Relaxed structures: ZnSiO3

The amount of Nb in ZnSiO3 was varied, by putting it in place of one Zn atom in cells of 40 and 20 atoms. In each cell the atoms and the lattice relaxed.

Nb substituting for Zn in ZnSiO3 (Ibam), 12.5% Nb, spin-polarized, relaxed in PBEsol:
{"group": "C2", "cell": {"a": 10.898, "b": 10.834, "c": 10.845, "beta": 118.49}, "sites": [["Nb", "2b", 0, 0.6074, 0.5], ["O", "4c", 0.0678, 0.2281, 0.1745], ["O", "4c", 0.0709, 0.7085, 0.1769], ["O", "4c", 0.0741, 0.2124, 0.6776], ["O", "4c", 0.086, 0.7004, 0.6913], ["O", "4c", 0.1112, 0.8676, 0.376], ["O", "4c", 0.1259, 0.3888, 0.8625], ["O", "4c", 0.1268, 0.375, 0.3871], ["O", "4c", 0.1316, 0.868, 0.8811], ["O", "4c", 0.1684, 0.0454, 0.0604], ["O", "4c", 0.1757, 0.037, 0.5707], ["O", "4c", 0.1779, 0.5357, 0.075], ["O", "4c", 0.2011, 0.5326, 0.5947], ["Si", "4c", 0.002, 0.3029, 0.7445], ["Si", "4c", 0.008, 0.7886, 0.7552], ["Si", "4c", 0.2394, 0.9508, 0.4924], ["Si", "4c", 0.2489, 0.9579, 0.0007], ["Zn", "2a", 0, 0.1404, 0], ["Zn", "2a", 0, 0.6199, 0], ["Zn", "2b", 0, 0.1259, 0.5], ["Zn", "4c", 0.2322, 0.1287, 0.2378], ["Zn", "4c", 0.2492, 0.6246, 0.2515]]}

Nb substituting for Zn in ZnSiO3 (Ibam), 12.5% Nb, spin-polarized, relaxed in r2SCAN:
{"group": "C2", "cell": {"a": 11.008, "b": 10.758, "c": 10.814, "beta": 119.06}, "sites": [["Nb", "2b", 0, 0.5936, 0.5], ["O", "4c", 0.0674, 0.2281, 0.1732], ["O", "4c", 0.0705, 0.2132, 0.6782], ["O", "4c", 0.0717, 0.7137, 0.1765], ["O", "4c", 0.0823, 0.6926, 0.6938], ["O", "4c", 0.1067, 0.8661, 0.3801], ["O", "4c", 0.1237, 0.3897, 0.8628], ["O", "4c", 0.1291, 0.3762, 0.3863], ["O", "4c", 0.1348, 0.8674, 0.8792], ["O", "4c", 0.1696, 0.0438, 0.0604], ["O", "4c", 0.1765, 0.0386, 0.5729], ["O", "4c", 0.1789, 0.5394, 0.0736], ["O", "4c", 0.21, 0.5309, 0.5979], ["Si", "4c", 0.0003, 0.3033, 0.2548], ["Si", "4c", 0.009, 0.7874, 0.7546], ["Si", "4c", 0.2356, 0.9511, 0.4926], ["Si", "4c", 0.2498, 0.9585, 0.0003], ["Zn", "2a", 0, 0.1341, 0], ["Zn", "2a", 0, 0.6204, 0], ["Zn", "2b", 0, 0.1242, 0.5], ["Zn", "4c", 0.2336, 0.1327, 0.2384], ["Zn", "4c", 0.2499, 0.1312, 0.7495]]}

Nb substituting for Zn in ZnSiO3 (Ibam), 25% Nb, spin-polarized, relaxed in PBEsol:
20
Lattice="-2.6614 0 4.9131 2.7166 -5.6088 4.3441 2.7166 5.6088 4.3441" pbc="T T T"
O 1.08 -0.027 2.106
Si 0.523 0.856 3.361
O 1.791 1.716 3.928
O 2.071 -3.846 4.056
O -0.155 0.038 4.624
Nb 2.051 -2.334 5.572
Zn 2.051 2.759 5.572
Si -0.808 -0.848 5.843
O 0.579 3.665 6.447
O 0.447 -1.595 6.587
O 2.032 -3.846 7.089
O 2.311 1.716 7.216
Si 3.58 0.856 7.784
Zn 0.721 -2.868 8.029
Zn 0.721 2.524 8.029
O 3.022 -0.027 9.038
O 0.994 -1.595 9.471
O 0.862 3.665 9.61
Si 2.249 -0.848 10.214
O 1.596 0.038 11.434
